Computed properties of AlVPd2 (P4/mmm)

AlVPd2 was built from MgVPd2 (P4/mmm) by replacing Mg by Al.

Structure relaxed by r2SCAN in our DFT code. Relaxed separately: the hybrid HSE06 (our DFT code).

Computing times, on virtual CPUs of a shared AMD EPYC server
Method | k-points | One run
r2SCAN (our DFT code) | 12×12×5 | 19 s on 1 CPU
r2SCAN (our DFT code, second run) | 12×12×5 | 32 s on 1 CPU
mBEEF (VASP) | 12×12×5 | not given
HISS (our DFT code) | 10×10×4 | 42 s on 2 CPUs
HSE06 (our DFT code) | 10×10×4 | 40 s on 2 CPUs
One run is the wall time to compute the 4-atom cell from scratch, at fixed geometry with those k-points, plus any analysis of its bands, orbitals and charges, which differs between methods.

The plasma energy is the unscreened one, from the bands' slopes on the Fermi surface, which was sampled on a fine grid of its own, and not on the k-mesh. It is not the plasmon's energy, which is shifted by transitions between bands. Among metals that have been measured, Drude fits to optical data mostly come within 10% of such values for simple and noble metals. They are up to about 40% lower for transition metals and their compounds, and lower still for strongly correlated ones. The mean over directions is a root mean square. The product ρλ of resistivity and mean free path follows from the Fermi surface alone, which was sampled on a fine grid of its own, and not on the k-mesh. It assumes one mean free path λ for all electrons, and gives neither ρ nor λ by itself. The smaller it is, the less resistivity a thin film's or wire's surfaces add. As a guide to real films it is rough: among metals that have been measured, fits to resistivity against thickness match it for some, and are larger for most, at times tenfold. The mean over directions is a harmonic one. HSE06 tends to make a metal's bands too wide and its moments too large, so a GGA is often nearer to measurement.

The crystal is tetragonal (P4/mmm). Its primitive cell in POSCAR format:
AlVPd2
1.0
2.79 0 0
0 2.79 0
0 0 7.2172
Al V Pd
1 1 2
Direct
0 0 0
0 0 0.5
0.5 0.5 0.2368
0.5 0.5 0.7632

Formation energy (eV/atom): r2SCAN gives −0.506, HSE06 gives −0.590
Volume per atom (Å³): r2SCAN gives 14.04, HSE06 gives 13.98
Drude plasma energy (mean over directions), in eV: r2SCAN gives 5.23
Resistivity times mean free path, ρλ (mean over directions), in 10⁻¹⁶ Ω m²: r2SCAN gives 8.08

It has no band gap in r2SCAN, and the states at the Fermi level are mainly V d and Pd d. It has none in HISS or HSE06 either.

At 0 K, PBEsol in our DFT code finds an imaginary vibration in a supercell of 200 atoms, which may only come from too few k-points, though HSE06 finds no imaginary vibration at the zone centre.